Relaxed structures: Zr2MoAu

Films of Zr2MoAu with (110) faces were cut to different thicknesses. Each has the bulk's composition, and bare surfaces. The in-plane lattice was held at the bulk's, and all atoms relaxed.

The (110) surface of Zr2MoAu (P4/mmm), 4.8 Å film, relaxed in r2SCAN:
8
Lattice="6.5834 0 0 0 4.8285 0 0 0 15.3919" pbc="T T F"
Zr 1.522 2.414 6.523
Zr 5.062 2.414 6.523
Au 3.292 0 6.623
Mo 0 0 6.695
Mo 0 2.414 8.697
Au 3.292 2.414 8.769
Zr 1.522 0 8.869
Zr 5.062 0 8.869

The (110) surface of Zr2MoAu (P4/mmm), 4.8 Å film, relaxed in PBEsol:
8
Lattice="6.5118 0 0 0 4.7835 0 0 0 15.3919" pbc="T T F"
Zr 1.516 2.392 6.522
Zr 4.996 2.392 6.522
Au 3.256 0 6.633
Mo 0 0 6.711
Mo 0 2.392 8.68
Au 3.256 2.392 8.759
Zr 1.516 0 8.869
Zr 4.996 0 8.869

The (110) surface of Zr2MoAu (P4/mmm), 7.2 Å film, relaxed in r2SCAN:
12
Lattice="6.5834 0 0 0 4.8285 0 0 0 17.7838" pbc="T T F"
Au 3.292 0 6.541
Zr 1.532 2.414 6.522
Zr 5.051 2.414 6.522
Mo 0 0 6.648
Zr 1.568 0 8.892
Zr 5.015 0 8.892
Mo 0 2.414 8.892
Au 3.292 2.414 8.892
Mo 0 0 11.136
Au 3.292 0 11.243
Zr 1.532 2.414 11.261
Zr 5.051 2.414 11.261

The (110) surface of Zr2MoAu (P4/mmm), 7.2 Å film, relaxed in PBEsol:
12
Lattice="6.5118 0 0 0 4.7835 0 0 0 17.7838" pbc="T T F"
Zr 1.516 2.392 6.53
Zr 4.996 2.392 6.53
Au 3.256 0 6.56
Mo 0 0 6.68
Zr 1.555 0 8.892
Zr 4.957 0 8.892
Mo 0 2.392 8.892
Au 3.256 2.392 8.892
Mo 0 0 11.104
Au 3.256 0 11.224
Zr 1.516 2.392 11.254
Zr 4.996 2.392 11.254

The (110) surface of Zr2MoAu (P4/mmm), 9.6 Å film, relaxed in r2SCAN:
16
Lattice="6.5834 0 0 0 4.8285 0 0 0 20.1756" pbc="T T F"
Zr 1.516 2.414 6.527
Zr 5.068 2.414 6.527
Mo 0 0 6.649
Au 3.292 0 6.556
Au 3.292 2.414 8.844
Zr 1.562 0 8.874
Zr 5.022 0 8.874
Mo 0 2.414 8.867
Mo 0 0 11.309
Au 3.292 0 11.332
Zr 1.562 2.414 11.301
Zr 5.022 2.414 11.301
Mo 0 2.414 13.526
Zr 1.516 0 13.649
Zr 5.068 0 13.649
Au 3.292 2.414 13.619

The (110) surface of Zr2MoAu (P4/mmm), 9.6 Å film, relaxed in PBEsol:
16
Lattice="6.5118 0 0 0 4.7835 0 0 0 20.1756" pbc="T T F"
Zr 1.505 2.392 6.545
Zr 5.007 2.392 6.545
Au 3.256 0 6.589
Mo 0 0 6.689
Au 3.256 2.392 8.849
Zr 1.548 0 8.89
Zr 4.964 0 8.89
Mo 0 2.392 8.875
Mo 0 0 11.301
Au 3.256 0 11.327
Zr 1.548 2.392 11.285
Zr 4.964 2.392 11.285
Mo 0 2.392 13.487
Zr 1.505 0 13.631
Zr 5.007 0 13.631
Au 3.256 2.392 13.587
